Relaxed structures: Ga2AlN3

Films of Ga2AlN3 with (11-20) faces were cut to different thicknesses. Each has the bulk's composition, and bare surfaces. Indices refer to the conventional cell of the ordered crystal (P3m1). On the cubic axes of the simpler crystal in which Al and Ga aren't told apart, (11-20) is of the type {110}. The in-plane lattice was held at the bulk's, and all atoms relaxed.

The (11-20) surface of Ga2AlN3 (P3m1), 4.8 Å film, relaxed in PBE (Quantum ESPRESSO):
18
Lattice="7.8039 0 0 0 5.5107 0 0 0 16.1816" pbc="T T F"
N 1.853 2.82 6.442
N 4.527 4.632 6.419
N 7.149 0.994 6.542
Ga 5.308 0.796 6.648
Ga 2.677 4.47 6.634
Al 0.074 2.644 6.699
Al 7.779 0.046 8.091
N 1.871 0.062 8.091
Ga 2.539 1.89 8.091
N 4.488 1.906 8.091
Ga 5.181 3.723 8.091
N 7.153 3.747 8.091
Ga 5.308 0.796 9.533
Al 0.074 2.644 9.483
Ga 2.677 4.47 9.547
N 7.149 0.994 9.64
N 1.853 2.82 9.739
N 4.527 4.632 9.762

The (11-20) surface of Ga2AlN3 (P3m1), 6.4 Å film, relaxed in PBE (Quantum ESPRESSO):
24
Lattice="7.8039 0 0 0 5.5107 0 0 0 17.7724" pbc="T T F"
N 4.527 4.628 6.427
N 1.861 2.81 6.453
N 7.147 0.995 6.572
Ga 5.31 0.786 6.695
Ga 2.683 4.459 6.686
Al 0.09 2.629 6.757
Al 7.786 0.023 8.037
Ga 2.562 1.864 8.009
Ga 5.202 3.706 8.016
N 1.875 0.042 8.074
N 4.51 1.887 8.078
N 7.172 3.725 8.093
N 7.172 0.969 9.679
N 1.875 2.797 9.698
Al 7.786 2.778 9.735
N 4.51 4.642 9.694
Ga 5.202 0.951 9.756
Ga 2.562 4.62 9.764
Al 0.09 5.384 11.015
Ga 2.683 1.703 11.087
Ga 5.31 3.542 11.077
N 7.147 3.751 11.2
N 1.861 0.055 11.32
N 4.527 1.873 11.346

The (11-20) surface of Ga2AlN3 (P3m1), 8.0 Å film, relaxed in PBE (Quantum ESPRESSO):
30
Lattice="7.8039 0 0 0 5.5107 0 0 0 19.3633" pbc="T T F"
N 1.863 2.802 6.447
N 4.537 4.615 6.417
N 7.156 0.986 6.58
Ga 5.32 0.772 6.678
Ga 2.692 4.446 6.662
Al 0.093 2.624 6.753
Ga 2.558 1.866 8.031
Ga 5.199 3.705 8.036
N 1.882 0.036 8.062
Al 7.789 0.024 8.068
N 4.511 1.882 8.064
N 7.173 3.722 8.1
N 7.197 0.939 9.682
Ga 5.207 0.952 9.682
N 1.881 2.776 9.682
Al 7.78 2.777 9.682
Ga 2.566 4.618 9.682
N 4.536 4.617 9.682
N 1.882 0.036 11.301
Al 7.789 0.024 11.296
Ga 2.558 1.866 11.332
N 4.511 1.882 11.299
Ga 5.199 3.705 11.327
N 7.173 3.722 11.263
Al 0.093 2.624 12.611
Ga 5.32 0.772 12.685
Ga 2.692 4.446 12.701
N 7.156 0.986 12.783
N 1.863 2.802 12.916
N 4.537 4.615 12.946

The (11-20) surface of Ga2AlN3 (P3m1), 9.5 Å film, relaxed in PBE (Quantum ESPRESSO):
36
Lattice="7.8039 0 0 0 5.5107 0 0 0 20.9541" pbc="T T F"
N 1.865 2.799 6.445
N 4.54 4.61 6.415
N 7.159 0.982 6.588
Ga 5.323 0.766 6.679
Ga 2.694 4.442 6.663
Al 0.097 2.62 6.761
Ga 2.565 1.857 8.016
Ga 5.206 3.696 8.025
N 1.886 0.03 8.061
Al 7.794 0.017 8.07
N 4.516 1.876 8.06
N 7.177 3.716 8.108
N 7.193 0.942 9.688
Ga 5.207 0.95 9.693
N 1.884 2.774 9.67
Al 7.785 2.775 9.706
Ga 2.566 4.616 9.696
N 4.535 4.618 9.669
Al 7.785 0.019 11.248
N 1.884 0.019 11.284
Ga 2.566 1.861 11.258
N 4.535 1.862 11.285
Ga 5.207 3.706 11.261
N 7.193 3.697 11.266
N 7.177 0.96 12.846
Ga 5.206 0.941 12.929
N 1.886 2.786 12.893
Al 7.794 2.773 12.884
Ga 2.565 4.612 12.938
N 4.516 4.631 12.894
Al 0.097 5.375 14.193
Ga 2.694 1.687 14.291
Ga 5.323 3.521 14.275
N 7.159 3.737 14.366
N 1.865 0.044 14.509
N 4.54 1.854 14.539
